Crystal record: WCrP2 (P21/m)

WCrP2 was derived from WMoP2 (P21/m; itself made from WP by substitution) by replacing Mo by Ta, then replacing Ta by Cr.

Method
We optimised the atoms and lattice with plane-wave r2SCAN in VASP, keeping the symmetry. We then ran LDA (VASP) on the result. For comparison we relaxed it with PBEsol (GPAW) and the machine-learned potential PET-OMat-S.

Computing times, on virtual CPUs of a shared Intel Xeon server
Method | k-points | One run
r2SCAN (VASP) | 6×11×6 | not given
PBEsol (GPAW) | 6×11×6 | 2 min on 6 CPUs
LDA (VASP) | 6×11×6 | not given
SCAN (VASP) | 6×11×6 | not given
PET-OMat-S | n/a | under 1 s on 1 CPU
One run is the wall time to compute the 8-atom cell from scratch, at fixed geometry with those k-points, plus any analysis of its bands, orbitals and charges, which differs between methods.

The properties listed below are for a state with no moment on Cr. The formation energy's elemental references include orthorhombic P. The density of states is a broadened average over interpolated bands, and can be 20% or more from the value at the Fermi level itself.

Structure
The crystal is monoclinic (P21/m). Its primitive cell in extended XYZ format, in Å:
8
Lattice="5.5062 0 -0.0113 0 3.1925 0 -0.0132 0 6.0895" pbc="T T T"
P 1.815 2.394 3.464
P 3.678 0.798 2.615
P 4.367 2.394 5.68
P 1.126 0.798 0.399
Cr 2.696 2.394 1.178
Cr 2.797 0.798 4.9
W 5.45 2.394 1.885
W 0.042 0.798 4.193

Stability
At 0 K, PET-OMat-S finds no imaginary vibration in a supercell of 16 atoms.

Properties
Property | r2SCAN | PBEsol | PET-OMat-S | LDA
Formation energy (eV/atom) | −0.388 | −0.550 | −0.455 | n/a
Volume per atom (Å³) | 13.38 | 13.15 | 13.59 | n/a
Bulk modulus (GPa) | n/a | n/a | 179 | n/a
Density of states at E_F (states/eV per atom) | 0.68 | 0.71 | n/a | 0.76

It has no band gap in r2SCAN, and the states at the Fermi level are mainly Cr d and W d.